Relaxed structures: Ge2BiSb3Te8

Sheets with different numbers of (001) layers were taken from layered Ge2BiSb3Te8, stacked as in the bulk. Indices refer to the conventional cell of the ordered crystal (Pm). On the hexagonal axes of the simpler crystal in which Sb and Bi aren't told apart, (001) is of the type {0001}. Each sheet stands free in vacuum, and its atoms and in-plane lattice relaxed.

Ge2BiSb3Te8 (Pm), relaxed in r2SCAN+rVV10 (VASP):
{"group": "Pm", "cell": {"a": 7.391, "b": 4.265, "c": 14.265, "beta": 99.96}, "sites": [["Bi", "1b", 0.9265, 0.5, 0.2756], ["Ge", "1a", 0.5728, 0, 0.716], ["Ge", "1b", 0.0712, 0.5, 0.7132], ["Sb", "1a", 0.425, 0, 0.2826], ["Sb", "1a", 0.9967, 0, 0.9954], ["Sb", "1b", 0.4957, 0.5, 0.9852], ["Te", "1a", 0.1409, 0, 0.4033], ["Te", "1a", 0.2863, 0, 0.866], ["Te", "1a", 0.7064, 0, 0.129], ["Te", "1a", 0.8716, 0, 0.6143], ["Te", "1b", 0.2144, 0.5, 0.1317], ["Te", "1b", 0.373, 0.5, 0.6171], ["Te", "1b", 0.628, 0.5, 0.4025], ["Te", "1b", 0.7915, 0.5, 0.8683]]}

A sheet of Ge2BiSb3Te8 (Pm), 1 layer, relaxed in r2SCAN+rVV10 (VASP):
14
Lattice="4.2392 0 0 0 7.3466 0 0 0 24.1149" pbc="T T F"
Te 0 0.052 6.474
Te 2.12 3.62 6.487
Sb 0 2.431 8.185
Bi 2.12 6.133 8.278
Te 2.12 1.25 10.287
Te 0 4.869 10.327
Sb 0 7.343 12.254
Sb 2.12 3.683 12.385
Te 2.12 6.14 14.03
Te 0 2.432 14.061
Ge 0 4.896 16.24
Ge 2.12 1.228 16.26
Te 2.12 3.678 17.633
Te 0 7.346 17.634

A sheet of Ge2BiSb3Te8 (Pm), 2 layers, relaxed in r2SCAN+rVV10 (VASP):
28
Lattice="4.2475 0 0 0 7.3624 0 0 0 37.9446" pbc="T T F"
Te 0 0.054 6.296
Te 2.124 3.631 6.308
Sb 0 2.441 7.998
Bi 2.124 6.151 8.098
Te 2.124 1.255 10.103
Te 0 4.881 10.143
Sb 0 7.361 12.059
Sb 2.124 3.695 12.2
Te 2.124 6.159 13.839
Te 0 2.437 13.872
Ge 0 4.902 16.013
Ge 2.124 1.22 16.052
Te 2.124 3.68 17.405
Te 0 7.353 17.432
Te 0 2.492 20.511
Te 2.124 6.076 20.524
Sb 0 4.879 22.229
Bi 2.124 1.226 22.32
Te 2.124 3.697 24.317
Te 0 7.321 24.356
Sb 0 2.434 26.283
Sb 2.124 6.128 26.411
Te 2.124 1.232 28.05
Te 0 4.879 28.082
Ge 0 7.343 30.246
Ge 2.124 3.666 30.268
Te 0 2.436 31.638
Te 2.124 6.124 31.635
